Computed properties of SrInAlTe4 (P4/nbm)

The starting structure is a calculated one, made by putting other elements into a structure from the Materials Project or the Crystallography Open Database and relaxing it with the learned potential PET-OMat.

We optimised the atoms and lattice with plane-wave HSE06 in our DFT code, keeping the symmetry. We then ran TM (VASP) on the result. For comparison we relaxed it with r2SCAN (our DFT code) and the machine-learned potential PET-OMat-S.

Computing times, on virtual CPUs of a shared AMD EPYC server
Method | k-points | One run
HSE06 (our DFT code) | 3×3×4 | 84 s on 4 CPUs
HSE06 (VASP) | 2×2×2 | not given
r2SCAN (our DFT code) | 3×3×4 | 1.7 min on 1 CPU
TM (VASP) | 3×3×4 | not given
r2SCAN+rVV10 (our DFT code) | 3×3×4 | 24 s on 2 CPUs
HSE12 (our DFT code) | 2×2×2 | 64 s on 2 CPUs
PET-OMat-S | n/a | under 1 s on 1 CPU
One run is the wall time to compute the 14-atom cell from scratch, at fixed geometry with those k-points, plus any analysis of its bands, orbitals and charges, which differs between methods. Semilocal runs correct the energies, forces and stresses of HSE06 (VASP) for a coarse k-mesh, and a single run's time leaves them out.

Spin-orbit coupling is left out of the properties listed below, though the crystal holds Te. TM is Tao and Mo's meta-GGA, which comes from an expansion of the density matrix. TM typically makes a semiconductor's gap 1.0 eV too narrow.

Tetragonal, P4/nbm (No. 125, origin choice 1), with a = 8.405 Å, c = 7.036 Å
Al 2c (0, 1/2, 0)
Sr 2a (0, 0, 0)
In 2d (0, 1/2, 1/2)
Te 8m (0.175, 0.325, 0.231)

Sr has 8 Te at 3.50 Å; Al has 4 Te at 2.64 Å; In has 4 Te at 2.81 Å.

Band gap (eV): HSE06 gives 1.47, r2SCAN gives 1.15, TM gives 1.02
Formation energy (eV/atom): HSE06 gives −0.957, r2SCAN gives −0.975, PET-OMat-S gives −0.806
Volume per atom (Å³): HSE06 gives 35.50, r2SCAN gives 35.80, PET-OMat-S gives 36.34
Bulk modulus (GPa): PET-OMat-S gives 21
Harmonic-mean electron mass (m_e): r2SCAN gives 0.243
Harmonic-mean hole mass (m_e): r2SCAN gives 0.61
Shear modulus (GPa): PET-OMat-S gives 12
Debye temperature from elasticity (K): PET-OMat-S gives 155
Highest TO phonon at Γ (cm⁻¹): PET-OMat-S gives 310

In HSE06 the gap is indirect; the conduction edge is mainly In s and Te p. PBEsol in our DFT code disagrees on the band gap, giving 0.63 eV.

At 0 K, PBEsol in our DFT code finds no imaginary vibration at the zone centre.